Relaxed structures: HgZnS2

In HgZnS2, every S atom was replaced by Se or Te. Each began in the structure of HgZnS2, and the atoms and the lattice relaxed within its symmetry.

HgZnSe2 (P3m1), relaxed in LDA (VASP):
{"group": "P3m1", "cell": {"a": 4.103, "c": 34.046}, "sites": [["Hg", "1a", 0, 0, 0.213], ["Hg", "1a", 0, 0, 0.889], ["Hg", "1b", "1/3", "2/3", 0.5053], ["Hg", "1b", "1/3", "2/3", 0.997], ["Hg", "1c", "2/3", "1/3", 0.1049], ["Se", "1a", 0, 0, 0.2895], ["Se", "1a", 0, 0, 0.6737], ["Se", "1a", 0, 0, 0.9652], ["Se", "1b", "1/3", "2/3", 0.073], ["Se", "1b", "1/3", "2/3", 0.3816], ["Se", "1b", "1/3", "2/3", 0.5817], ["Se", "1b", "1/3", "2/3", 0.8576], ["Se", "1c", "2/3", "1/3", 0.1809], ["Se", "1c", "2/3", "1/3", 0.4737], ["Se", "1c", "2/3", "1/3", 0.766], ["Zn", "1a", 0, 0, 0.6026], ["Zn", "1b", "1/3", "2/3", 0.3106], ["Zn", "1b", "1/3", "2/3", 0.7869], ["Zn", "1c", "2/3", "1/3", 0.4028], ["Zn", "1c", "2/3", "1/3", 0.695]]}

HgZnTe2 (P3m1), relaxed in LDA (VASP):
{"group": "P3m1", "cell": {"a": 4.402, "c": 36.163}, "sites": [["Hg", "1a", 0, 0, 0.2101], ["Hg", "1a", 0, 0, 0.8909], ["Hg", "1b", "1/3", "2/3", 0.5041], ["Hg", "1b", "1/3", "2/3", 0.9973], ["Hg", "1c", "2/3", "1/3", 0.1036], ["Te", "1a", 0, 0, 0.2867], ["Te", "1a", 0, 0, 0.6742], ["Te", "1a", 0, 0, 0.9674], ["Te", "1b", "1/3", "2/3", 0.0736], ["Te", "1b", "1/3", "2/3", 0.3804], ["Te", "1b", "1/3", "2/3", 0.5806], ["Te", "1b", "1/3", "2/3", 0.8613], ["Te", "1c", "2/3", "1/3", 0.1799], ["Te", "1c", "2/3", "1/3", 0.4742], ["Te", "1c", "2/3", "1/3", 0.768], ["Zn", "1a", 0, 0, 0.602], ["Zn", "1b", "1/3", "2/3", 0.3083], ["Zn", "1b", "1/3", "2/3", 0.7894], ["Zn", "1c", "2/3", "1/3", 0.4021], ["Zn", "1c", "2/3", "1/3", 0.6959]]}

HgZnSe2 (P3m1), held on the lattice of HgZnS2, relaxed in LDA (VASP):
{"group": "P3m1", "cell": {"a": 3.906, "c": 32.666}, "sites": [["Hg", "1a", 0, 0, 0.2161], ["Hg", "1a", 0, 0, 0.888], ["Hg", "1b", "1/3", "2/3", 0.507], ["Hg", "1b", "1/3", "2/3", 0.9973], ["Hg", "1c", "2/3", "1/3", 0.1066], ["Se", "1a", 0, 0, 0.2921], ["Se", "1a", 0, 0, 0.6734], ["Se", "1a", 0, 0, 0.9634], ["Se", "1b", "1/3", "2/3", 0.0726], ["Se", "1b", "1/3", "2/3", 0.3827], ["Se", "1b", "1/3", "2/3", 0.5829], ["Se", "1b", "1/3", "2/3", 0.8544], ["Se", "1c", "2/3", "1/3", 0.182], ["Se", "1c", "2/3", "1/3", 0.4732], ["Se", "1c", "2/3", "1/3", 0.7644], ["Zn", "1a", 0, 0, 0.6023], ["Zn", "1b", "1/3", "2/3", 0.3116], ["Zn", "1b", "1/3", "2/3", 0.7839], ["Zn", "1c", "2/3", "1/3", 0.4025], ["Zn", "1c", "2/3", "1/3", 0.6934]]}
